Monoclinic W4As4I3Br from first principles

W4As4I3Br was derived from WAsI (Pm; itself made from WTe2 by substitution) by replacing 25% of the I by Br in an ordered pattern.

Method
VASP relaxed the cell in r2SCAN+D3(BJ), with PBE PAW potentials (As, Br, I, W_sv), a 450 eV cutoff, Gaussian smearing of 0.1 eV. That geometry also served for LDA (GPAW). A copy was also relaxed with rev-vdW-DF2 (VASP).

Computing times, on virtual CPUs of a shared Intel Xeon server
Method | k-points | One run
r2SCAN+D3(BJ) (VASP) | 5×9×3 | not given
r2SCAN+D3(BJ) (GPAW) | 5×9×3 | 3.1 min on 8 CPUs
rev-vdW-DF2 (VASP) | 5×9×3 | not given
LDA (GPAW) | 5×9×3 | 2.4 min on 4 CPUs
r2SCAN (VASP) | 5×9×3 | not given
One run is the wall time to compute the 12-atom cell from scratch, at fixed geometry with those k-points, plus any analysis of its bands, orbitals and charges, which differs between methods.

The formation energy's elemental references include the Br2 molecule and the I2 molecule. The density of states is a broadened average over interpolated bands, and can be 20% or more from the value at the Fermi level itself.

Properties
Formation energy (eV/atom): r2SCAN+D3(BJ) gives 0.100, rev-vdW-DF2 gives 0.082
Volume per atom (Å³): r2SCAN+D3(BJ) gives 22.70, rev-vdW-DF2 gives 22.57
Density of states within 0.4 eV of E_F (states/eV per atom): r2SCAN+D3(BJ) gives 0.42, rev-vdW-DF2 gives 0.49, LDA gives 0.49

It has no band gap in r2SCAN+D3(BJ), and the states at the Fermi level are mainly W d.

Stability
In r2SCAN+D3(BJ) it is unstable against its elements.

Structure
data_W4As4I3Br
_symmetry_space_group_name_H-M 'Pm'
_symmetry_Int_Tables_number 6
_cell_length_a 6.179
_cell_length_b 3.397
_cell_length_c 12.977
_cell_angle_alpha 90
_cell_angle_beta 90.64
_cell_angle_gamma 90
loop_
_atom_site_label
_atom_site_fract_x
_atom_site_fract_y
_atom_site_fract_z
As1 0.8093 0.5 0.9131
As2 0.3191 0 0.8431
As3 0.6777 0 0.078
As4 0.3336 0.5 0.6231
Br1 0.1767 0 0.4118
I1 0.6748 0.5 0.3586
I2 0.8334 0 0.6813
I3 0.1747 0.5 0.1564
W1 0.951 0.5 0.5277
W2 0.0702 0 0.9975
W3 0.4223 0.5 0.9789
W4 0.5571 0 0.5212